Crystal record: SnTiReTe6 (Cm)

SnTiReTe6 was derived from SnTiMoS6 (Cm; itself made from SnS2 by substitution) by replacing S by Te, then replacing Mo by Re.

PBE: plane-wave DFT (VASP), gave the structure
PET-OMat-S: machine-learned potential, relaxed for itself
r2SCAN: meta-GGA DFT (VASP), at the PBE geometry

Computing times, on virtual CPUs of a shared server
Method | k-points | One run
PBE (VASP) | 8×8×3 | 4.5 min on 2 CPUs
r2SCAN (VASP) | 8×8×3 | 5 min on 4 CPUs
PET-OMat-S | n/a | under 1 s on 1 CPU
One run is the wall time to compute the 9-atom cell from scratch, at fixed geometry with those k-points, plus any analysis of its bands, orbitals and charges, which differs between methods.

A machine-learned potential finds that this structure, once disturbed, distorts and gains at least 30 meV per atom. The density of states is a broadened average over interpolated bands, and can be 20% or more from the value at the Fermi level itself.

Formation energy (eV/atom): PBE gives −0.225, PET-OMat-S gives −0.239
Volume per atom (Å³): PBE gives 30.83, PET-OMat-S gives 32.09
Bulk modulus (GPa): PET-OMat-S gives 20
Density of states at E_F (states/eV per atom): PBE gives 0.46, r2SCAN gives 0.36

It has no band gap in PBE, and the states at the Fermi level are mainly Re d and Te p.

At 0 K, PET-OMat-S finds it unstable, with imaginary vibration in a supercell of 72 atoms (down to 143i cm⁻¹).

The crystal is monoclinic (Cm). Its primitive cell in POSCAR format:
SnTiReTe6
1.0
0.9039 -3.5585 0
7.4954 3.798 -0.6952
-3.046 -0.7737 9.4832
Te Ti Re Sn
6 1 1 1
Direct
0.3869 0.7738 0.9845
0.2725 0.5451 0.3488
0.0175 0.0351 0.3056
0.9896 0.9791 0.7359
0.6795 0.3591 0.5895
0.6484 0.2968 0.0302
0.0268 0.0537 0.0413
0.6387 0.2774 0.2957
0.34 0.68 0.6685